Computed properties of WAg2Cu (I4/mmm)

WAg2Cu was derived from WRh2Cu (I4/mmm) by replacing Rh by Ag.

How was it computed?
We optimised the atoms and lattice with plane-wave r2SCAN, keeping the symmetry. For comparison we relaxed it with PBEsol.

Computing times, on virtual CPUs of a shared Intel Xeon server
Method | k-points | One run
r2SCAN | 14×14×14 | 2.1 min on 1 CPU
PBEsol | 14×14×14 | 86 s on 1 CPU
r2SCAN+SOC | 14×14×14 | 2.3 min on 2 CPUs
HSE06 | 11×11×11 | 64 s on 8 CPUs
HSEsol | 11×11×11 | 57 s on 8 CPUs
One run is the wall time to compute the 4-atom cell from scratch, at fixed geometry with those k-points, plus any analysis of its bands, orbitals and charges, which differs between methods.

A machine-learned potential finds that this structure, once disturbed, distorts and gains at least 231 meV per atom. The plasma energy is the unscreened one, from the bands' slopes on the Fermi surface, which was sampled on a fine grid of its own, and not on the k-mesh. It is not the plasmon's energy, which is shifted by transitions between bands. Among metals that have been measured, Drude fits to optical data mostly come within 10% of such values for simple and noble metals. They are up to about 40% lower for transition metals and their compounds, and lower still for strongly correlated ones. The mean over directions is a root mean square. Spin-orbit coupling can matter with W: in tests on metals with 5d elements, it lowered the plasma energy by 5% typically and 17% at most. The product ρλ of resistivity and mean free path follows from the Fermi surface alone, which was sampled on a fine grid of its own, and not on the k-mesh. It assumes one mean free path λ for all electrons, and gives neither ρ nor λ by itself. The smaller it is, the less resistivity a thin film's or wire's surfaces add. As a guide to real films it is rough: among metals that have been measured, fits to resistivity against thickness match it for some, and are larger for most, at times tenfold. The mean over directions is a harmonic one. Spin-orbit coupling can matter with W: in tests on W and Pt, it raised ρλ by 10 to 25%.

Where are the atoms?
The crystal is tetragonal (I4/mmm). Its primitive cell in fractional coordinates:
a, b, c = 4.806, 4.806, 4.806 Å; α, β, γ = 131.31°, 131.31°, 71.32°
Cu 0.5 0.5 0
Ag 0.75 0.25 0.5
Ag 0.25 0.75 0.5
W 0 0 0

What does the calculation predict?
Property | r2SCAN | PBEsol
Formation energy (eV/atom) | 0.863 | 0.762
Volume per atom (Å³) | 15.32 | 15.03
Drude plasma energy (mean over directions), in eV | 3.73 | 3.62
Resistivity times mean free path, ρλ (mean over directions), in 10⁻¹⁶ Ω m² | 13.0 | 12.8

It has no band gap in r2SCAN, and the states at the Fermi level are mainly W d. It has none in HSE06 or HSEsol either.

What is known of its stability?
At 0 K, PBEsol finds no imaginary vibration at the zone centre, though the machine-learned potential PET-OMat-S finds it unstable, with imaginary vibration in a supercell of 32 atoms (down to 32i cm⁻¹). In r2SCAN it is unstable against its elements.